Relaxed structures: VNiSi

Shear strain was applied to VNiSi between [001] and [100]. The strain is the decrease of the right angle between them, in hundredths of a radian. Only the atoms relaxed in the strained cells.

VNiSi (Pnma), +0.75% shear strain between [001] and [100], relaxed in r2SCAN (VASP):
{"group": "P2_1/m", "cell": {"a": 5.976, "b": 3.49, "c": 6.888, "beta": 90.43}, "sites": [["Ni", "2e", 0.1458, 0.75, 0.5603], ["Ni", "2e", 0.3537, 0.25, 0.0611], ["Si", "2e", 0.2276, 0.25, 0.3687], ["Si", "2e", 0.2725, 0.75, 0.8686], ["V", "2e", 0.027, 0.75, 0.1626], ["V", "2e", 0.474, 0.25, 0.6639]]}

VNiSi (Pnma), +0.75% shear strain between [001] and [100], relaxed in PBEsol (VASP):
{"group": "P2_1/m", "cell": {"a": 5.927, "b": 3.501, "c": 6.864, "beta": 90.43}, "sites": [["Ni", "2e", 0.1464, 0.75, 0.5599], ["Ni", "2e", 0.3531, 0.25, 0.0607], ["Si", "2e", 0.2297, 0.25, 0.3698], ["Si", "2e", 0.2704, 0.75, 0.8697], ["V", "2e", 0.0271, 0.75, 0.1651], ["V", "2e", 0.474, 0.25, 0.6664]]}

VNiSi (Pnma), +1.5% shear strain between [001] and [100], relaxed in r2SCAN (VASP):
{"group": "P2_1/m", "cell": {"a": 5.976, "b": 3.49, "c": 6.888, "beta": 90.86}, "sites": [["Ni", "2e", 0.1455, 0.75, 0.5599], ["Ni", "2e", 0.3535, 0.25, 0.0614], ["Si", "2e", 0.2275, 0.25, 0.3688], ["Si", "2e", 0.2726, 0.75, 0.8685], ["V", "2e", 0.0276, 0.75, 0.1619], ["V", "2e", 0.4746, 0.25, 0.6645]]}

VNiSi (Pnma), +1.5% shear strain between [001] and [100], relaxed in PBEsol (VASP):
{"group": "P2_1/m", "cell": {"a": 5.927, "b": 3.501, "c": 6.865, "beta": 90.86}, "sites": [["Ni", "2e", 0.1461, 0.75, 0.5595], ["Ni", "2e", 0.3528, 0.25, 0.0611], ["Si", "2e", 0.2297, 0.25, 0.3699], ["Si", "2e", 0.2704, 0.75, 0.8696], ["V", "2e", 0.0276, 0.75, 0.1644], ["V", "2e", 0.4745, 0.25, 0.6671]]}

VNiSi (Pnma), +2.25% shear strain between [001] and [100], relaxed in r2SCAN (VASP):
{"group": "P2_1/m", "cell": {"a": 5.976, "b": 3.49, "c": 6.889, "beta": 91.29}, "sites": [["Ni", "2e", 0.1453, 0.75, 0.5595], ["Ni", "2e", 0.3532, 0.25, 0.0618], ["Si", "2e", 0.2275, 0.25, 0.3688], ["Si", "2e", 0.2727, 0.75, 0.8684], ["V", "2e", 0.0282, 0.75, 0.1612], ["V", "2e", 0.4752, 0.25, 0.6651]]}

VNiSi (Pnma), +2.25% shear strain between [001] and [100], relaxed in PBEsol (VASP):
{"group": "P2_1/m", "cell": {"a": 5.927, "b": 3.501, "c": 6.865, "beta": 91.29}, "sites": [["Ni", "2e", 0.1459, 0.75, 0.5591], ["Ni", "2e", 0.3524, 0.25, 0.0615], ["Si", "2e", 0.2297, 0.25, 0.37], ["Si", "2e", 0.2705, 0.75, 0.8695], ["V", "2e", 0.0282, 0.75, 0.1638], ["V", "2e", 0.4751, 0.25, 0.6678]]}
